Relaxed structures: Ga2S2Te

In Ga2S2Te, one S atom in 16 was replaced by O or Sn. All runs used one cell of 40 atoms, in which the atoms and the lattice relaxed.

Ga2S2Te (I41md), relaxed in vdW-DF (SIESTA):
{"group": "I4_1md", "cell": {"a": 7.35, "c": 10.474}, "sites": [["Ga", "8b", 0, 0.2768, 0.2501], ["S", "8b", 0, 0.2403, 0.0251], ["Te", "4a", 0, 0, 0.4112]]}

O substituting for S in Ga2S2Te (I41md), 1 in 16, relaxed in HSE06 (our DFT code):
40
Lattice="7.1087 7.1466 -0.0845 -7.1087 7.1466 -0.0845 7.1087 -0.1208 10.1501" pbc="T T T"
Ga 0 12.764 -0.087
Ga 0 5.589 -0.041
Ga 0 1.685 0.114
Te 3.579 10.658 0.778
Te 3.53 3.511 0.863
O 0 2.353 1.877
S 0 5.308 2.247
S 0 9.006 2.154
S 0 12.407 2.182
Ga -1.483 3.5 2.402
Ga 1.483 3.5 2.402
Ga -1.601 10.694 2.421
Ga 1.601 10.694 2.421
Te -3.495 6.998 3.374
Te 3.495 6.998 3.374
S 5.322 10.526 4.603
S 1.787 3.379 4.688
S 1.906 10.647 4.696
S 5.203 3.5 4.78
Ga 3.561 9.007 4.949
Ga 3.67 12.177 4.928
Ga 3.547 1.86 5.033
Ga 3.439 5.03 5.013
Te 7.109 6.973 5.89
Te 0 7.114 5.993
S 3.599 8.764 7.24
S 3.626 12.494 7.207
S 3.51 1.617 7.324
S 3.483 5.347 7.292
Ga 5.13 7.006 7.508
Ga 9.087 7.006 7.508
Ga 1.974 7.116 7.612
Ga 12.243 7.116 7.612
Te 7.109 10.656 8.442
Te 7.109 3.458 8.528
S 5.406 7.048 9.785
S 8.811 7.048 9.785
S 1.696 7.108 9.909
S 12.522 7.108 9.909
Ga 7.109 8.64 10.025

O substituting for S in Ga2S2Te (I41md), 1 in 16, relaxed in PBEsol (our DFT code):
40
Lattice="7.0193 7.0525 -0.0858 -7.0193 7.0525 -0.0858 7.0193 -0.1231 9.976" pbc="T T T"
Ga 0 12.595 -0.092
Ga 0 5.511 -0.039
Ga 0 1.668 0.09
Te 3.528 10.53 0.695
Te 3.491 3.477 0.781
O 0 2.301 1.864
S 0 8.859 2.147
S 0 5.277 2.247
S 0 12.286 2.175
Ga -1.478 3.466 2.361
Ga 1.478 3.466 2.361
Ga -1.584 10.563 2.375
Ga 1.584 10.563 2.375
Te -3.433 6.89 3.25
Te 3.433 6.89 3.25
S 1.731 3.312 4.638
S 5.289 10.365 4.553
S 1.847 10.51 4.647
S 5.172 3.457 4.733
Ga 3.635 12.01 4.843
Ga 3.515 1.821 4.942
Ga 3.384 4.957 4.929
Ga 3.505 8.873 4.856
Te 7.019 6.859 5.725
Te 0 7.024 5.822
S 3.559 8.678 7.143
S 3.59 12.288 7.117
S 3.46 1.626 7.229
S 3.429 5.236 7.203
Ga 5.069 6.901 7.375
Ga 8.97 6.901 7.375
Ga 1.944 7.024 7.48
Ga 12.094 7.024 7.48
Te 7.019 10.514 8.229
Te 7.019 3.415 8.307
S 5.303 6.952 9.649
S 8.735 6.952 9.649
S 1.709 7.015 9.771
S 12.329 7.015 9.771
Ga 7.019 8.528 9.848

O substituting for S in Ga2S2Te (I41md), 1 in 16, relaxed in r2SCAN (our DFT code):
40
Lattice="7.0906 7.1232 -0.0802 -7.0906 7.1232 -0.0802 7.0906 -0.115 10.1021" pbc="T T T"
Ga 0 12.719 -0.084
Ga 0 5.568 -0.039
Ga 0 1.676 0.11
Te 3.523 3.498 0.847
Te 3.568 10.621 0.767
O 0 2.33 1.878
S 0 5.295 2.245
S 0 8.966 2.159
S 0 12.378 2.182
Ga -1.481 3.486 2.394
Ga 1.481 3.486 2.394
Ga -1.594 10.66 2.417
Ga 1.594 10.66 2.417
Te -3.489 6.986 3.346
Te 3.489 6.986 3.346
S 5.316 10.495 4.596
S 1.775 3.371 4.677
S 1.888 10.62 4.688
S 5.203 3.497 4.768
Ga 3.548 8.985 4.933
Ga 3.658 12.144 4.909
Ga 3.542 1.862 5.013
Ga 3.432 5.02 4.99
Te 7.091 6.963 5.853
Te 0 7.088 5.951
S 3.587 8.751 7.22
S 3.616 12.447 7.186
S 3.503 1.628 7.3
S 3.475 5.324 7.267
Ga 5.116 6.989 7.477
Ga 9.065 6.989 7.477
Ga 1.969 7.095 7.579
Ga 12.212 7.095 7.579
Te 7.091 10.622 8.39
Te 7.091 3.452 8.47
S 5.382 7.027 9.752
S 8.799 7.027 9.752
S 1.701 7.087 9.873
S 12.48 7.087 9.873
Ga 7.091 8.613 9.984

Sn substituting for S in Ga2S2Te (I41md), 1 in 16, relaxed in HSE06 (our DFT code):
40
Lattice="7.3255 7.0949 0.1149 -7.3255 7.0949 0.1149 7.3255 0.1649 10.5332" pbc="T T T"
Ga 0 8.605 0.198
Te 3.776 3.717 1.134
Te 3.549 10.812 1.249
S 0 4.788 2.197
Sn 0 1.79 2.408
S 0 9.017 2.493
S 0 12.458 2.454
Ga -1.577 10.734 2.835
Ga 1.577 10.734 2.835
Ga 1.919 3.458 2.86
Ga 5.407 10.553 2.975
Te -3.686 7.288 3.814
Te 3.686 7.288 3.814
S 5.482 3.662 5.014
S 2.068 3.777 5.12
S 1.843 10.757 5.129
S 5.258 10.872 5.235
Ga 3.717 2.133 5.376
Ga 3.825 5.288 5.392
Ga 3.608 9.228 5.491
Ga 3.501 12.383 5.507
Te 0 7.091 6.347
Te 7.326 7.394 6.513
S 3.74 1.803 7.641
S 3.769 5.527 7.677
S 3.586 8.898 7.756
S 3.556 12.622 7.792
Ga 2.039 7.118 7.931
Ga 12.612 7.118 7.931
Ga 5.277 7.286 8.08
Ga 9.374 7.286 8.08
Te 7.326 3.693 8.718
Te 7.326 10.724 9.088
S 1.728 7.164 10.185
S 12.923 7.164 10.185
Ga 7.326 1.692 10.349
S 5.62 7.184 10.369
S 9.031 7.184 10.369
Ga 7.326 5.54 10.48
Ga 7.326 12.739 10.655

Sn substituting for S in Ga2S2Te (I41md), 1 in 16, relaxed in PBEsol (our DFT code):
40
Lattice="7.2237 6.9523 0.1003 -7.2237 6.9523 0.1003 7.2237 0.1435 10.3129" pbc="T T T"
Ga 0 8.46 0.169
Te 3.725 3.635 1.006
Te 3.499 10.587 1.106
S 0 4.683 2.202
S 0 12.326 2.427
S 0 8.871 2.451
Sn 7.224 8.429 2.623
Ga 1.865 3.305 2.725
Ga 5.359 10.258 2.826
Ga -1.586 10.567 2.764
Ga 1.586 10.567 2.764
Te -3.554 7.12 3.631
Te 3.554 7.12 3.631
S 5.433 3.601 4.943
S 1.98 3.664 4.991
S 1.791 10.553 5.044
S 5.244 10.616 5.091
Ga 3.661 2.071 5.245
Ga 3.728 5.174 5.263
Ga 3.563 9.023 5.345
Ga 3.496 12.126 5.363
Te 0 6.953 6.13
Te 7.224 7.228 6.318
S 3.685 1.803 7.51
S 3.699 5.36 7.542
S 3.539 8.755 7.61
S 3.525 12.312 7.642
Ga 1.998 6.978 7.756
Ga 12.449 6.978 7.756
Ga 5.197 7.122 7.912
Ga 9.25 7.122 7.912
Te 7.224 3.596 8.476
Te 7.224 10.514 8.794
S 1.75 7.031 10.004
S 12.698 7.031 10.004
Ga 7.224 1.697 10.226
S 5.506 7.029 10.199
S 8.941 7.029 10.199
Ga 7.224 5.402 10.27
Ga 7.224 12.503 10.397

Sn substituting for S in Ga2S2Te (I41md), 1 in 16, relaxed in r2SCAN (our DFT code):
40
Lattice="7.2942 7.0726 0.1081 -7.2942 7.0726 0.1081 7.2942 0.1555 10.458" pbc="T T T"
Ga 0 8.586 0.184
Te 3.756 3.695 1.09
Te 3.539 10.768 1.198
S 0 4.81 2.211
Sn 0 1.728 2.436
S 0 12.439 2.44
S 0 8.989 2.473
Ga 1.893 3.449 2.817
Ga -1.577 10.705 2.802
Ga 1.577 10.705 2.802
Ga 5.401 10.522 2.925
Te -3.654 7.246 3.758
Te 3.654 7.246 3.758
S 5.465 3.643 4.983
S 2.04 3.754 5.079
S 1.829 10.715 5.091
S 5.254 10.827 5.187
Ga 3.694 2.117 5.327
Ga 3.799 5.258 5.351
Ga 3.6 9.189 5.435
Ga 3.495 12.331 5.459
Te 0 7.081 6.271
Te 7.294 7.338 6.436
S 3.718 1.803 7.592
S 3.748 5.491 7.632
S 3.576 8.876 7.7
S 3.546 12.563 7.74
Ga 2.029 7.097 7.868
Ga 12.559 7.097 7.868
Ga 5.253 7.252 8.016
Ga 9.336 7.252 8.016
Te 7.294 3.672 8.654
Te 7.294 10.69 8.991
S 1.734 7.14 10.119
S 12.855 7.14 10.119
Ga 7.294 1.686 10.306
S 5.584 7.161 10.303
S 9.005 7.161 10.303
Ga 7.294 5.522 10.413
Ga 7.294 12.702 10.566

Sn substituting for S in Ga2S2Te (I41md), 1 in 16, relaxed in vdW-DF (SIESTA):
40
Lattice="7.5191 7.2809 0.1037 -7.5191 7.2809 0.1037 7.5191 0.15 10.6871" pbc="T T T"
Ga 0 8.851 0.176
Te 3.882 3.781 1.053
Te 3.637 11.062 1.157
S 0 4.997 2.298
S 0 9.236 2.545
S 0 12.792 2.487
Sn 7.519 9.015 2.68
Ga 1.958 3.554 2.845
Ga -1.637 11.009 2.844
Ga 1.637 11.009 2.844
Ga 5.561 10.835 2.948
Te -3.75 7.456 3.791
Te 3.75 7.456 3.791
S 5.642 3.747 5.105
S 2.109 3.863 5.194
S 1.877 11.028 5.209
S 5.41 11.144 5.298
Ga 3.811 2.168 5.441
Ga 3.923 5.422 5.454
Ga 3.708 9.449 5.544
Ga 3.596 12.703 5.558
Te 0 7.268 6.36
Te 7.519 7.533 6.552
S 3.839 1.861 7.78
S 3.862 5.642 7.809
S 3.681 9.142 7.884
S 3.657 12.923 7.913
Ga 2.078 7.3 8.035
Ga 12.96 7.3 8.035
Ga 5.415 7.464 8.192
Ga 9.624 7.464 8.192
Te 7.519 3.78 8.808
Te 7.519 10.987 9.132
S 1.794 7.337 10.357
S 13.244 7.337 10.357
Ga 7.519 1.768 10.58
Ga 7.519 5.669 10.637
S 5.748 7.366 10.553
S 9.29 7.366 10.553
Ga 7.519 13.062 10.761
